Relaxed structures: Co8Sn

In Co8Sn, the spins of the Co atoms were started parallel, alternating in sign from one plane of Co to the next, or absent. The atoms, the lattice and the sizes of the moments relaxed in each state.

Co8Sn (I4/mmm), spins ferromagnetic, relaxed in PBEsol (VASP):
{"group": "I4/mmm", "cell": {"a": 7.551, "c": 3.559}, "sites": [["Co", "8h", 0.1791, 0.1791, 0.5], ["Co", "8i", 0, 0.3457, 0], ["Sn", "2a", 0, 0, 0]]}

Co8Sn (I4/mmm), spins ferromagnetic, relaxed in r2SCAN (VASP):
{"group": "I4/mmm", "cell": {"a": 7.667, "c": 3.628}, "sites": [["Co", "8h", 0.1785, 0.1785, 0.5], ["Co", "8i", 0, 0.3449, 0], ["Sn", "2a", 0, 0, 0]]}

Co8Sn (I4/mmm), spins alternating (001) planes, relaxed in PBEsol (VASP):
{"group": "I4/mmm", "cell": {"a": 7.472, "c": 3.511}, "sites": [["Co", "8h", 0.1784, 0.1784, 0.5], ["Co", "8i", 0, 0.343, 0], ["Sn", "2a", 0, 0, 0]]}

Co8Sn (I4/mmm), no spin, relaxed in PBEsol (VASP):
{"group": "I4/mmm", "cell": {"a": 7.472, "c": 3.511}, "sites": [["Co", "8h", 0.1784, 0.1784, 0.5], ["Co", "8i", 0, 0.343, 0], ["Sn", "2a", 0, 0, 0]]}

Co8Sn (I4/mmm), no spin, relaxed in r2SCAN (VASP):
{"group": "I4/mmm", "cell": {"a": 7.5, "c": 3.523}, "sites": [["Co", "8h", 0.1787, 0.1787, 0.5], ["Co", "8i", 0, 0.3426, 0], ["Sn", "2a", 0, 0, 0]]}
